Relaxed structures: HfPt6Ag

One point defect at a time was put into HfPt6Ag: Pt-on-Ag antisite; Pt vacancy (next to 4 Ag and 8 Pt). The perfect cell has 32 atoms. Its lattice was held, and the atoms relaxed.

A neutral Pt-on-Ag antisite in HfPt6Ag (P4/mmm), 32-atom cell, relaxed in r2SCAN:
{"group": "I4/mmm", "cell": {"a": 7.974, "c": 15.963}, "sites": [["Ag", "2a", 0, 0, 0], ["Ag", "4c", 0, 0.5, 0], ["Hf", "4d", 0, 0.5, 0.25], ["Hf", "4e", 0, 0, 0.2486], ["Pt", "2b", 0, 0, 0.5], ["Pt", "8f", 0.25, 0.25, 0.25], ["Pt", "8h", 0.2453, 0.2453, 0.5], ["Pt", "16n", 0, 0.2485, 0.3733], ["Pt", "16n", 0, 0.2499, 0.1264]]}

A neutral Pt-on-Ag antisite in HfPt6Ag (P4/mmm), 32-atom cell, relaxed in PBEsol:
{"group": "I4/mmm", "cell": {"a": 7.919, "c": 15.878}, "sites": [["Ag", "2a", 0, 0, 0], ["Ag", "4c", 0, 0.5, 0], ["Hf", "4d", 0, 0.5, 0.25], ["Hf", "4e", 0, 0, 0.2488], ["Pt", "2b", 0, 0, 0.5], ["Pt", "8f", 0.25, 0.25, 0.25], ["Pt", "8h", 0.2461, 0.2461, 0.5], ["Pt", "16n", 0, 0.2486, 0.3738], ["Pt", "16n", 0, 0.2501, 0.1261]]}

A neutral Pt vacancy (next to 4 Ag and 8 Pt) in HfPt6Ag (P4/mmm), 32-atom cell, relaxed in r2SCAN:
{"group": "I4/mmm", "cell": {"a": 7.974, "c": 15.963}, "sites": [["Ag", "8h", 0.2372, 0.2372, 0], ["Hf", "8f", 0.25, 0.25, 0.25], ["Pt", "2b", 0, 0, 0.5], ["Pt", "4c", 0, 0.5, 0], ["Pt", "4d", 0, 0.5, 0.25], ["Pt", "4e", 0, 0, 0.2519], ["Pt", "16n", 0, 0.2486, 0.1288], ["Pt", "16n", 0, 0.2505, 0.3761]]}

A neutral Pt vacancy (next to 4 Ag and 8 Pt) in HfPt6Ag (P4/mmm), 32-atom cell, relaxed in PBEsol:
{"group": "I4/mmm", "cell": {"a": 7.919, "c": 15.878}, "sites": [["Ag", "8h", 0.2383, 0.2383, 0], ["Hf", "8f", 0.25, 0.25, 0.25], ["Pt", "2b", 0, 0, 0.5], ["Pt", "4c", 0, 0.5, 0], ["Pt", "4d", 0, 0.5, 0.25], ["Pt", "4e", 0, 0, 0.2513], ["Pt", "16n", 0, 0.2489, 0.1281], ["Pt", "16n", 0, 0.2503, 0.3762]]}
